Crystal record: V4Co11Si5 (R-3m)

The starting structure is that of Mn4Co11Ge5 (R-3m), with Mn replaced by V, and Ge replaced by Si.

VASP relaxed the atoms and the lattice in PBE, with PBE PAW potentials (Si, V_pv, Co), a 520 eV cutoff, Gaussian smearing of 0.1 eV and 7×7×7 k-points along the computed cell's own vectors. The spins are collinear and spin–orbit coupling is left out, so no moment has an orbital part. An atom's moment is the part within a sphere round it, so the atoms' moments needn't add up to the cell's. In a test, such moments on V to Ni lay typically 0.2 to 0.4 μB from measured ordered moments.

Computing times, on virtual CPUs of a shared server
Method | k-points | Work | Runs | Total CPU time
PBE (VASP) | 7×7×7 | 1 cell of 20 atoms, relaxed | 4 | 6 h
A total includes any relaxation, mostly from another method's geometry, and further runs for band edges, spin states, other properties or references, whose cells and meshes can differ.

The PBE formation energy is against the pure elements, each relaxed by the same method, and has no fitted corrections. In a test on known compounds, such values lay typically 0.05 eV per atom from measured enthalpies, and over 0.18 in one case of ten. It doesn't show whether the crystal is stable against other compounds.

The crystal is trigonal (R-3m). Its 20-atom cell in JSON:
{"lattice_angstrom": [[1.9986, 3.4617, 0.0], [-1.9986, 3.4617, 0.0], [0.0, -2.3078, 16.3123]], "species": ["Si", "Si", "Si", "Si", "Si", "V", "V", "V", "V", "Co", "Co", "Co", "Co", "Co", "Co", "Co", "Co", "Co", "Co", "Co"], "fractional": [[0.9005, 0.9005, 0.7014], [0.0995, 0.0995, 0.2986], [0.5, 0.5, 0.5], [0.3008, 0.3008, 0.9025], [0.6992, 0.6992, 0.0975], [0.3992, 0.3992, 0.1976], [0.7999, 0.7999, 0.3996], [0.2001, 0.2001, 0.6004], [0.6008, 0.6008, 0.8024], [0.2503, 0.2503, 0.7508], [0.4496, 0.4496, 0.3489], [0.8501, 0.8501, 0.5503], [0.6502, 0.6502, 0.9506], [0.0497, 0.0497, 0.1492], [0.9503, 0.9503, 0.8508], [0.1499, 0.1499, 0.4497], [0.5504, 0.5504, 0.6511], [0.3498, 0.3498, 0.0494], [0.7497, 0.7497, 0.2492], [0.0, 0.0, 0.0]]}

Spin moments in μB, in the same order of atoms:
PBE: 0.00 0.00 0.01 0.01 0.01 0.60 0.78 0.78 0.60 1.05 1.05 1.04 1.21 1.04 1.04 1.04 1.05 1.21 1.05 1.39

Property | Method and value
Net spin moment of the 20-atom cell | PBE gives 14.98 μB
Formation energy | PBE gives −0.404 eV/atom
Volume | PBE gives 11.29 Å³ per atom

In PBE the state given has parallel spins, and no gap or one of under 0.1 eV. Its spins started with sizes of 2.5 μB on V and 2.5 μB on Co. The crystal was relaxed from a start with parallel spins. No other order was tried, so the true one is left open. The relaxation kept the symmetry of the atoms and their starting spins. Any distortions of under 0.02 Å were then averaged out.